Relaxed structures: Ag3Al

One point defect at a time was put into Ag3Al: Al vacancy; Ag vacancy (site 3 of 4). The perfect cell has 32 atoms. Its lattice was held, and the atoms relaxed.

Ag3Al (P4/mmm), relaxed in r2SCAN (VASP):
{"group": "P4/mmm", "cell": {"a": 2.913, "c": 15.796}, "sites": [["Ag", "1c", 0.5, 0.5, 0], ["Ag", "1d", 0.5, 0.5, 0.5], ["Ag", "2g", 0, 0, 0.3712], ["Ag", "2h", 0.5, 0.5, 0.2387], ["Al", "2g", 0, 0, 0.121]]}

Ag3Al (P4/mmm), relaxed in PBEsol (VASP):
{"group": "P4/mmm", "cell": {"a": 2.898, "c": 15.537}, "sites": [["Ag", "1c", 0.5, 0.5, 0], ["Ag", "1d", 0.5, 0.5, 0.5], ["Ag", "2g", 0, 0, 0.3721], ["Ag", "2h", 0.5, 0.5, 0.2406], ["Al", "2g", 0, 0, 0.1225]]}

A neutral Al vacancy in Ag3Al (P4/mmm), 32-atom cell, relaxed in r2SCAN (VASP):
{"group": "I4mm", "cell": {"a": 5.827, "c": 31.592}, "sites": [["Ag", "2a", 0, 0, 0.0646], ["Ag", "2a", 0, 0, 0.4332], ["Ag", "2a", 0, 0, 0.5649], ["Ag", "2a", 0, 0, 0.9342], ["Ag", "4b", 0, 0.5, 0.0646], ["Ag", "4b", 0, 0.5, 0.4336], ["Ag", "8c", 0.247, 0.247, 0.3669], ["Ag", "8c", 0.2487, 0.2487, 0.2517], ["Ag", "8c", 0.2494, 0.2494, 0.1319], ["Ag", "8c", 0.2495, 0.2495, 0.4992], ["Al", "2a", 0, 0, 0.1922], ["Al", "2a", 0, 0, 0.6905], ["Al", "2a", 0, 0, 0.8109], ["Al", "4b", 0, 0.5, 0.1912], ["Al", "4b", 0, 0.5, 0.3103]]}

A neutral Al vacancy in Ag3Al (P4/mmm), 32-atom cell, relaxed in PBEsol (VASP):
{"group": "I4mm", "cell": {"a": 5.796, "c": 31.075}, "sites": [["Ag", "2a", 0, 0, 0.0641], ["Ag", "2a", 0, 0, 0.4339], ["Ag", "2a", 0, 0, 0.5644], ["Ag", "2a", 0, 0, 0.9344], ["Ag", "4b", 0, 0.5, 0.0641], ["Ag", "4b", 0, 0.5, 0.4341], ["Ag", "8c", 0.2467, 0.2467, 0.3678], ["Ag", "8c", 0.2485, 0.2485, 0.2519], ["Ag", "8c", 0.2494, 0.2494, 0.131], ["Ag", "8c", 0.2496, 0.2496, 0.4991], ["Al", "2a", 0, 0, 0.1916], ["Al", "2a", 0, 0, 0.69], ["Al", "2a", 0, 0, 0.8116], ["Al", "4b", 0, 0.5, 0.1906], ["Al", "4b", 0, 0.5, 0.311]]}

A neutral Ag vacancy (site 3 of 4) in Ag3Al (P4/mmm), 32-atom cell, relaxed in r2SCAN (VASP):
{"group": "I4mm", "cell": {"a": 5.827, "c": 31.592}, "sites": [["Ag", "2a", 0, 0, 0.0012], ["Ag", "2a", 0, 0, 0.2486], ["Ag", "2a", 0, 0, 0.3806], ["Ag", "2a", 0, 0, 0.504], ["Ag", "2a", 0, 0, 0.6192], ["Ag", "2a", 0, 0, 0.749], ["Ag", "2a", 0, 0, 0.8811], ["Ag", "4b", 0, 0.5, 0.1191], ["Ag", "4b", 0, 0.5, 0.2484], ["Ag", "4b", 0, 0.5, 0.3804], ["Ag", "4b", 0, 0.5, 0.4995], ["Ag", "8c", 0.2475, 0.2475, 0.1837], ["Ag", "8c", 0.25, 0.25, 0.8137], ["Al", "8c", 0.2439, 0.2439, 0.063], ["Al", "8c", 0.2485, 0.2485, 0.44]]}

A neutral Ag vacancy (site 3 of 4) in Ag3Al (P4/mmm), 32-atom cell, relaxed in PBEsol (VASP):
{"group": "I4mm", "cell": {"a": 5.796, "c": 31.075}, "sites": [["Ag", "2a", 0, 0, 0.0012], ["Ag", "2a", 0, 0, 0.2488], ["Ag", "2a", 0, 0, 0.3797], ["Ag", "2a", 0, 0, 0.5042], ["Ag", "2a", 0, 0, 0.6201], ["Ag", "2a", 0, 0, 0.7488], ["Ag", "2a", 0, 0, 0.8802], ["Ag", "4b", 0, 0.5, 0.1201], ["Ag", "4b", 0, 0.5, 0.2483], ["Ag", "4b", 0, 0.5, 0.3796], ["Ag", "4b", 0, 0.5, 0.4996], ["Ag", "8c", 0.2471, 0.2471, 0.1841], ["Ag", "8c", 0.2498, 0.2498, 0.8132], ["Al", "8c", 0.2434, 0.2434, 0.0637], ["Al", "8c", 0.2486, 0.2486, 0.4394]]}
